Relaxed structures: SiGe5N8

The amount of Ga in SiGe5N8 was varied, by putting it in place of one Ge atom (site 2 of 2) in cells of 28 and 14 atoms. In each cell the atoms and the lattice relaxed.

Ga substituting for Ge (site 2 of 2) in SiGe5N8 (I-4), 10% Ga, spin-polarized, relaxed in PBE (VASP):
{"group": "P-4", "cell": {"a": 6.834, "c": 6.821}, "sites": [["Ga", "1c", 0.5, 0.5, 0], ["Ge", "1b", 0, 0, 0.5], ["Ge", "4h", 0.1274, 0.7476, 0.8753], ["Ge", "4h", 0.2487, 0.3725, 0.622], ["N", "4h", 0.0279, 0.2876, 0.1016], ["N", "4h", 0.0286, 0.2181, 0.6552], ["N", "4h", 0.2115, 0.5268, 0.3957], ["N", "4h", 0.2726, 0.5259, 0.8401], ["Si", "2g", 0, 0.5, 0.2478]]}

Ga substituting for Ge (site 2 of 2) in SiGe5N8 (I-4), 20% Ga, spin-polarized, relaxed in PBE (VASP):
{"group": "I-4", "cell": {"a": 6.841, "c": 6.869}, "sites": [["Ga", "2d", 0, 0.5, 0.75], ["Ge", "8g", 0.1255, 0.7528, 0.3741], ["N", "8g", 0.0281, 0.2119, 0.147], ["N", "8g", 0.0291, 0.276, 0.5902], ["Si", "2a", 0, 0, 0]]}
